Crystal record: Ag10Au2In3Ga (Pmmm)

Ag10Au2In3Ga was built from Pd5AuIn2 (I4/mmm) by replacing 25% of the In by Bi in an ordered pattern, then replacing Pd by Ag, then replacing Bi by Ga.

The geometry is from r2SCAN (VASP, 450 eV cutoff) under symmetry constraints. Values from PBEsol (VASP) and the machine-learned potential MACE-MPA-0 follow a separate relaxation.

Computing times, on virtual CPUs of a shared Intel Xeon server
Method | k-points | One run
r2SCAN (VASP) | 5×5×4 | not given
r2SCAN (GPAW) | 5×5×4 | 24 min on 8 CPUs
PBEsol (VASP) | 5×5×4 | not given
MACE-MPA-0 | n/a | under 1 s on 1 CPU
One run is the wall time to compute the 16-atom cell from scratch, at fixed geometry with those k-points, plus any analysis of its bands, orbitals and charges, which differs between methods.

In a related crystal, the density of states within 0.4 eV of E_F still moved on a denser k-mesh. The density of states is a broadened average over interpolated bands, and can be 20% or more from the value at the Fermi level itself.

The crystal is orthorhombic (Pmmm). Its primitive cell in POSCAR format:
Ag10Au2In3Ga
1.0
0 5.857 0
5.8479 0 0
0 0 -8.4321
Ag Ga In Au
10 1 3 2
Direct
0 0 0
0.5 0.5 0.5
0.2526 0.2474 0.754
0.7474 0.7526 0.246
0.2526 0.7526 0.754
0.7474 0.2474 0.246
0.2526 0.2474 0.246
0.7474 0.7526 0.754
0.7474 0.2474 0.754
0.2526 0.7526 0.246
0.5 0 0
0 0.5 0.5
0 0.5 0
0.5 0 0.5
0 0 0.5
0.5 0.5 0

Formation energy (eV/atom): r2SCAN gives −0.050, PBEsol gives −0.069, MACE-MPA-0 gives −0.064
Volume per atom (Å³): r2SCAN gives 18.05, PBEsol gives 17.43, MACE-MPA-0 gives 18.64
Bulk modulus (GPa): MACE-MPA-0 gives 77
Density of states within 0.4 eV of E_F (states/eV per atom): r2SCAN gives 0.34, PBEsol gives 0.35

It has no band gap in r2SCAN.

At 0 K, MACE-MPA-0 finds no imaginary vibration in a supercell of 64 atoms.